Nb4W2C3N3 (R32)

Nb4W2C3N3 was modelled from Nb2WN3 (R32; itself made from NbN by substitution) by making a 1 + 1 superlattice of N and C (0001) planes.

How was it computed?
PBEsol: plane-wave DFT (Quantum ESPRESSO), gave the structure
PET-OMat-S: machine-learned potential, relaxed for itself

Computing times, on virtual CPUs of a shared server
Method | k-points | One run
PBEsol (Quantum ESPRESSO) | 8×8×8 | 4.5 min on 8 CPUs
revTPSS (VASP) | 8×8×8 | not given
PET-OMat-S | n/a | under 1 s on 1 CPU
One run is the wall time to compute the 12-atom cell from scratch, at fixed geometry with those k-points, plus any analysis of its bands, orbitals and charges, which differs between methods.

The density of states is a broadened average over interpolated bands, and can be 20% or more from the value at the Fermi level itself. The formation energy's elemental references include diamond-cubic C.

Where are the atoms?
{"space_group": "R32 (No. 155, hexagonal axes)", "abc_angstrom": [5.091, 5.091, 17.069], "angles": [90, 90, 120], "sites": [["C", "9d", 0, 0.337, 0], ["N", "9e", 0, 0.3366, 0.5], ["Nb", "6c", 0, 0, 0.4164], ["Nb", "6c", 0, 0, 0.0832], ["W", "6c", 0, 0, 0.2511]]}

What is known of its stability?
At 0 K, PET-OMat-S finds no imaginary vibration in a supercell of 48 atoms.

What does the calculation predict?
Formation energy (eV/atom): PBEsol gives −0.761, PET-OMat-S gives −0.633
Volume per atom (Å³): PBEsol gives 10.64, PET-OMat-S gives 11.04
Bulk modulus (GPa): PET-OMat-S gives 326
Density of states within 0.4 eV of E_F (states/eV per atom): PBEsol gives 0.27

It has no band gap in PBEsol, and the states at the Fermi level are mainly Nb d and W d.